Relaxed structures: NbN

Films of NbN with (110) faces were cut to different thicknesses. Each has the bulk's composition, and bare surfaces. The in-plane lattice was held at the bulk's, and all atoms relaxed.

The (110) surface of NbN (I41md), 4.1 Å film, relaxed in PBEsol (Quantum ESPRESSO):
8
Lattice="5.5107 0.0001 0 -1.5106 3.7903 0 0 0 16.0599" pbc="T T F"
N 3.456 0.29 6.61
Nb 2.046 1.855 6.614
Nb 5.493 0.041 7.485
N 0.087 2.232 7.603
N 2.842 2.232 8.457
Nb 2.738 0.041 8.575
Nb -0.709 1.855 9.446
N 0.701 0.29 9.45

The (110) surface of NbN (I41md), 5.1 Å film, relaxed in PBEsol (Quantum ESPRESSO):
10
Lattice="5.5107 0.0001 0 -1.5106 3.7903 0 0 0 17.0799" pbc="T T F"
N 3.48 0.292 6.548
Nb 2.065 1.83 6.578
Nb -0.001 0.068 7.506
N 0.067 2.21 7.632
N 2.752 2.195 8.54
Nb 1.223 3.782 8.54
N 0.813 0.337 9.448
Nb -0.709 1.845 9.574
N 3.482 0.286 10.532
Nb 2.002 1.987 10.502

The (110) surface of NbN (I41md), 6.1 Å film, relaxed in PBEsol (Quantum ESPRESSO):
12
Lattice="5.5107 0.0001 0 -1.5106 3.7903 0 0 0 18.0999" pbc="T T F"
N 3.482 0.292 6.574
Nb 2.056 1.833 6.607
Nb -0.024 0.073 7.475
N 0.083 2.22 7.597
N 2.755 2.208 8.56
Nb 1.25 3.789 8.569
N 0.755 0.313 9.54
Nb -0.75 1.894 9.531
N 3.594 0.325 10.503
Nb 1.976 1.968 10.625
N -0.029 2.187 11.526
Nb -1.454 3.728 11.493

The (110) surface of NbN (I41md), 7.1 Å film, relaxed in PBEsol (Quantum ESPRESSO):
14
Lattice="5.5107 0.0001 0 -1.5106 3.7903 0 0 0 19.1199" pbc="T T F"
N 3.5 0.286 6.563
Nb 2.068 1.831 6.599
Nb 5.482 0.066 7.495
N 0.078 2.214 7.604
N 2.768 2.207 8.528
Nb 1.231 3.777 8.539
N 0.759 0.303 9.56
Nb -0.731 1.905 9.56
N 3.527 0.302 10.592
Nb 1.981 1.896 10.581
N 0.069 2.237 11.516
Nb 4.025 3.723 11.625
Nb 2.761 0.093 12.521
N 2.737 2.2 12.557
